Relaxed structures: Cd5S4Se

In Cd5S4Se, a fraction x of the Cd atoms was replaced by Zn. Every composition used one cell of 10 atoms with 5 of these sites, and the atoms and the lattice relaxed.

Cd5S4Se (Imm2), relaxed in PBE (SIESTA):
{"group": "Imm2", "cell": {"a": 4.239, "b": 21.214, "c": 5.986}, "sites": [["Cd", "2a", 0, 0, 0.0192], ["Cd", "4d", 0, 0.1997, 0.9948], ["Cd", "4d", 0, 0.3957, 0.9959], ["S", "4d", 0, 0.1022, 0.2508], ["S", "4d", 0, 0.298, 0.2495], ["Se", "2b", 0, 0.5, 0.2485]]}

ZnCd4S4Se (Cm), relaxed in r2SCAN (VASP):
{"group": "Cm", "cell": {"a": 21.487, "b": 4.103, "c": 5.845, "beta": 105.61}, "sites": [["Cd", "2a", 0.0042, 0, 0.9827], ["Cd", "2a", 0.1949, 0, 0.1986], ["Cd", "2a", 0.2972, 0.5, 0.8026], ["Cd", "2a", 0.399, 0, 0.4018], ["S", "2a", 0.1026, 0, 0.8165], ["S", "2a", 0.1947, 0.5, 0.4573], ["S", "2a", 0.2975, 0, 0.0586], ["S", "2a", 0.3985, 0.5, 0.6574], ["Se", "2a", 0.0071, 0.5, 0.2684], ["Zn", "2a", 0.1043, 0.5, 0.6061]]}

ZnCd4S4Se (Cm), relaxed in PBEsol (VASP):
{"group": "Cm", "cell": {"a": 21.311, "b": 4.074, "c": 5.797, "beta": 105.63}, "sites": [["Cd", "2a", 0.0041, 0, 0.9825], ["Cd", "2a", 0.195, 0, 0.1989], ["Cd", "2a", 0.2973, 0.5, 0.8026], ["Cd", "2a", 0.3988, 0, 0.4016], ["S", "2a", 0.1026, 0, 0.8174], ["S", "2a", 0.1949, 0.5, 0.457], ["S", "2a", 0.2975, 0, 0.0578], ["S", "2a", 0.3984, 0.5, 0.6567], ["Se", "2a", 0.007, 0.5, 0.2682], ["Zn", "2a", 0.1044, 0.5, 0.6074]]}

ZnCd4S4Se (Cm), relaxed in PBE (SIESTA):
{"group": "Cm", "cell": {"a": 21.713, "b": 4.161, "c": 5.907, "beta": 105.53}, "sites": [["Cd", "2a", 0.0035, 0, 0.9817], ["Cd", "2a", 0.195, 0, 0.1998], ["Cd", "2a", 0.2978, 0.5, 0.8041], ["Cd", "2a", 0.3982, 0, 0.4011], ["S", "2a", 0.1026, 0, 0.8199], ["S", "2a", 0.1958, 0.5, 0.457], ["S", "2a", 0.2973, 0, 0.0568], ["S", "2a", 0.3984, 0.5, 0.655], ["Se", "2a", 0.0066, 0.5, 0.267], ["Zn", "2a", 0.1049, 0.5, 0.6077]]}

Zn3Cd2S4Se (Cm), relaxed in PBEsol (VASP):
{"group": "Cm", "cell": {"a": 20.487, "b": 3.942, "c": 5.642, "beta": 105.72}, "sites": [["Cd", "2a", 0.1009, 0.5, 0.5992], ["Cd", "2a", 0.3038, 0.5, 0.7997], ["S", "2a", 0.1016, 0, 0.3236], ["S", "2a", 0.2019, 0.5, 0.9702], ["S", "2a", 0.2982, 0, 0.5179], ["S", "2a", 0.4049, 0.5, 0.1745], ["Se", "2a", 0.4927, 0, 0.7609], ["Zn", "2a", 0.1998, 0, 0.1922], ["Zn", "2a", 0.3969, 0, 0.392], ["Zn", "2a", 0.4994, 0.5, 0.0198]]}

Zn3Cd2S4Se (Cm), relaxed in PBE (SIESTA):
{"group": "Cm", "cell": {"a": 20.919, "b": 4.033, "c": 5.757, "beta": 105.65}, "sites": [["Cd", "2a", 0.1964, 0, 0.2014], ["Cd", "2a", 0.3987, 0, 0.4013], ["S", "2a", 0.0959, 0, 0.8276], ["S", "2a", 0.2019, 0.5, 0.4796], ["S", "2a", 0.2981, 0, 0.0312], ["S", "2a", 0.3982, 0.5, 0.6735], ["Se", "2a", 0.0068, 0.5, 0.2399], ["Zn", "2a", 0.0004, 0, 0.9785], ["Zn", "2a", 0.1035, 0.5, 0.6092], ["Zn", "2a", 0.3001, 0.5, 0.8079]]}

Zn4CdS4Se (Cm), relaxed in PBEsol (VASP):
{"group": "Cm", "cell": {"a": 20.234, "b": 3.882, "c": 5.52, "beta": 105.72}, "sites": [["Cd", "2a", 0.1995, 0, 0.2017], ["S", "2a", 0.0946, 0, 0.8332], ["S", "2a", 0.2021, 0.5, 0.4907], ["S", "2a", 0.3058, 0, 0.0469], ["S", "2a", 0.398, 0.5, 0.64], ["Se", "2a", 0.4999, 0, 0.2429], ["Zn", "2a", 0.1005, 0.5, 0.6059], ["Zn", "2a", 0.3043, 0.5, 0.8101], ["Zn", "2a", 0.3986, 0, 0.4026], ["Zn", "2a", 0.4967, 0.5, 0.9759]]}

Zn4CdS4Se (Cm), relaxed in PBE (SIESTA):
{"group": "Cm", "cell": {"a": 20.674, "b": 3.972, "c": 5.644, "beta": 105.69}, "sites": [["Cd", "2a", 0.1993, 0, 0.2044], ["S", "2a", 0.0955, 0, 0.8348], ["S", "2a", 0.2024, 0.5, 0.4887], ["S", "2a", 0.3049, 0, 0.0469], ["S", "2a", 0.3978, 0.5, 0.6393], ["Se", "2a", 0.4999, 0, 0.2429], ["Zn", "2a", 0.1011, 0.5, 0.6074], ["Zn", "2a", 0.3044, 0.5, 0.811], ["Zn", "2a", 0.3978, 0, 0.4015], ["Zn", "2a", 0.4968, 0.5, 0.9732]]}

Zn5S4Se (Imm2), relaxed in PBE (SIESTA):
{"group": "Imm2", "cell": {"a": 3.913, "b": 19.598, "c": 5.529}, "sites": [["S", "4d", 0, 0.1025, 0.7493], ["S", "4d", 0, 0.2978, 0.7504], ["Se", "2b", 0, 0.5, 0.7514], ["Zn", "2a", 0, 0, 0.9776], ["Zn", "4d", 0, 0.1997, 0.0052], ["Zn", "4d", 0, 0.3948, 0.0055]]}
